Crystal record: VPtSe2Te2 (Pm)

The starting structure is that of PtSe2 (P-3m1), with half of the Se replaced by Te and half of the Pt replaced by V in one ordered arrangement.

How was it computed?
We optimised the atoms and lattice with plane-wave PBE+D3(BJ) in VASP, keeping the symmetry. We then ran r2SCAN+D3(BJ) (our DFT code) and LDA (GPAW) on the result.

Computing times, on virtual CPUs of a shared Intel Xeon (Granite Rapids) server
Method | k-points | One run
PBE+D3(BJ) (VASP) | 7×11×7 | not given
r2SCAN+D3(BJ) (our DFT code) | 7×11×7 | 2.8 min on 6 CPUs
HSE06 (our DFT code) | 4×6×4 | 5.3 min on 4 CPUs
One run is the wall time to compute the 6-atom cell from scratch, at fixed geometry with those k-points, plus any analysis of its bands, orbitals and charges, which differs between methods.

The density of states is a broadened average over interpolated bands, and can be 20% or more from the value at the Fermi level itself. The orbitals' densities at the program's own Fermi level add up to more than the PBE+D3(BJ) density of states. Two such values in three are over 10% too low, and some by half. Bulk VPtSe2Te2 was computed with parallel spins. At its relaxed geometry under PBE+D3(BJ), the lower of two antiparallel starts ends within 15 meV per magnetic atom, so the true order is left open.

What does the calculation predict?
Formation energy (eV/atom): PBE+D3(BJ) gives −0.363
Spin moment per atom (μB): PBE+D3(BJ) gives 0.17, r2SCAN+D3(BJ) gives 0.18, LDA gives 0.14
Volume per atom (Å³): PBE+D3(BJ) gives 21.91
Density of states at E_F (states/eV per atom): PBE+D3(BJ) gives 0.34, r2SCAN+D3(BJ) gives 0.21, LDA gives 0.53

It has no band gap in PBE+D3(BJ).

Where are the atoms?
data_VPtSe2Te2
_symmetry_space_group_name_H-M 'Pm'
_symmetry_Int_Tables_number 6
_cell_length_a 5.78
_cell_length_b 3.736
_cell_length_c 6.087
_cell_angle_alpha 90
_cell_angle_beta 90.82
_cell_angle_gamma 90
loop_
_atom_site_label
_atom_site_fract_x
_atom_site_fract_y
_atom_site_fract_z
V1 0.0238 0.5 0.555
Se1 0.2159 0.5 0.173
Se2 0.2944 0 0.6348
Te1 0.7568 0 0.3385
Te2 0.6992 0.5 0.836
Pt1 0.0098 0 0.9627